Relaxed structures: Bi3Se4

A uniaxial stress strained Bi3Se4 along [1-100]. Positive strain is tensile. The atoms and the rest of the lattice relaxed, so that the only stress is the imposed one.

Bi3Se4 (R-3m), -0.8% uniaxial strain along [1-100], relaxed in PBE+D3(BJ) (VASP):
{"group": "C2/m", "cell": {"a": 7.428, "b": 4.364, "c": 12.504, "beta": 101.92}, "sites": [["Bi", "2a", 0, 0, 0], ["Bi", "4i", 0.072, 0.5, 0.7113], ["Se", "4i", 0.1337, 0, 0.4039], ["Se", "4i", 0.2107, 0.5, 0.1321]]}

Bi3Se4 (R-3m), -0.8% uniaxial strain along [1-100], relaxed in r2SCAN+rVV10 (VASP):
{"group": "C2/m", "cell": {"a": 7.435, "b": 4.368, "c": 12.82, "beta": 101.53}, "sites": [["Bi", "2a", 0, 0, 0], ["Bi", "4i", 0.0747, 0.5, 0.7163], ["Se", "4i", 0.1299, 0, 0.3938], ["Se", "4i", 0.2098, 0.5, 0.1286]]}

Bi3Se4 (R-3m), -0.8% uniaxial strain along [1-100], relaxed in LDA (CP2K):
{"group": "C2/m", "cell": {"a": 7.353, "b": 4.314, "c": 12.372, "beta": 101.9}, "sites": [["Bi", "2a", 0, 0, 0], ["Bi", "4i", 0.0709, 0.5, 0.7095], ["Se", "4i", 0.1356, 0, 0.4085], ["Se", "4i", 0.2112, 0.5, 0.1338]]}

Bi3Se4 (R-3m), +0.8% uniaxial strain along [1-100], relaxed in PBE+D3(BJ) (VASP):
{"group": "C2/m", "cell": {"a": 7.548, "b": 4.275, "c": 12.508, "beta": 101.02}, "sites": [["Bi", "2a", 0, 0, 0], ["Bi", "4i", 0.0692, 0.5, 0.7114], ["Se", "4i", 0.1358, 0, 0.404], ["Se", "4i", 0.211, 0.5, 0.1322]]}

Bi3Se4 (R-3m), +0.8% uniaxial strain along [1-100], relaxed in LDA (CP2K):
{"group": "C2/m", "cell": {"a": 7.472, "b": 4.236, "c": 12.354, "beta": 101.02}, "sites": [["Bi", "2a", 0, 0, 0], ["Bi", "4i", 0.069, 0.5, 0.7094], ["Se", "4i", 0.1371, 0, 0.4087], ["Se", "4i", 0.2116, 0.5, 0.1338]]}

Bi3Se4 (R-3m), +1.6% uniaxial strain along [1-100], relaxed in PBE+D3(BJ) (VASP):
{"group": "C2/m", "cell": {"a": 7.609, "b": 4.191, "c": 12.584, "beta": 99.87}, "sites": [["Bi", "2a", 0, 0, 0], ["Bi", "4i", 0.069, 0.5, 0.7112], ["Se", "4i", 0.137, 0, 0.4046], ["Se", "4i", 0.2123, 0.5, 0.1325]]}

Bi3Se4 (R-3m), +1.6% uniaxial strain along [1-100], relaxed in r2SCAN+rVV10 (VASP):
{"group": "C2/m", "cell": {"a": 7.614, "b": 4.245, "c": 12.828, "beta": 100.62}, "sites": [["Bi", "2a", 0, 0, 0], ["Bi", "4i", 0.0681, 0.5, 0.7163], ["Se", "4i", 0.1338, 0, 0.394], ["Se", "4i", 0.2095, 0.5, 0.1287]]}

Bi3Se4 (R-3m), +1.6% uniaxial strain along [1-100], relaxed in LDA (CP2K):
{"group": "C2/m", "cell": {"a": 7.531, "b": 4.187, "c": 12.371, "beta": 100.41}, "sites": [["Bi", "2a", 0, 0, 0], ["Bi", "4i", 0.0682, 0.5, 0.7093], ["Se", "4i", 0.1381, 0, 0.4089], ["Se", "4i", 0.2121, 0.5, 0.134]]}

Bi3Se4 (R-3m), +1.6% uniaxial strain along [1-100], other dimensions held, relaxed in PBE+D3(BJ) (VASP):
{"group": "C2/m", "cell": {"a": 7.608, "b": 4.323, "c": 12.501, "beta": 101.7}, "sites": [["Bi", "2a", 0, 0, 0], ["Bi", "4i", 0.0677, 0.5, 0.7124], ["Se", "4i", 0.1366, 0, 0.4015], ["Se", "4i", 0.2109, 0.5, 0.1312]]}

Bi3Se4 (R-3m), +1.6% uniaxial strain along [1-100], other dimensions held, relaxed in r2SCAN+rVV10 (VASP):
{"group": "C2/m", "cell": {"a": 7.615, "b": 4.327, "c": 12.832, "beta": 101.41}, "sites": [["Bi", "2a", 0, 0, 0], ["Bi", "4i", 0.0683, 0.5, 0.7176], ["Se", "4i", 0.1336, 0, 0.391], ["Se", "4i", 0.2095, 0.5, 0.1275]]}

Bi3Se4 (R-3m), +1.6% uniaxial strain along [1-100], other dimensions held, relaxed in LDA (CP2K):
{"group": "C2/m", "cell": {"a": 7.531, "b": 4.28, "c": 12.363, "beta": 101.72}, "sites": [["Bi", "2a", 0, 0, 0], ["Bi", "4i", 0.067, 0.5, 0.7104], ["Se", "4i", 0.138, 0, 0.4063], ["Se", "4i", 0.2114, 0.5, 0.1329]]}
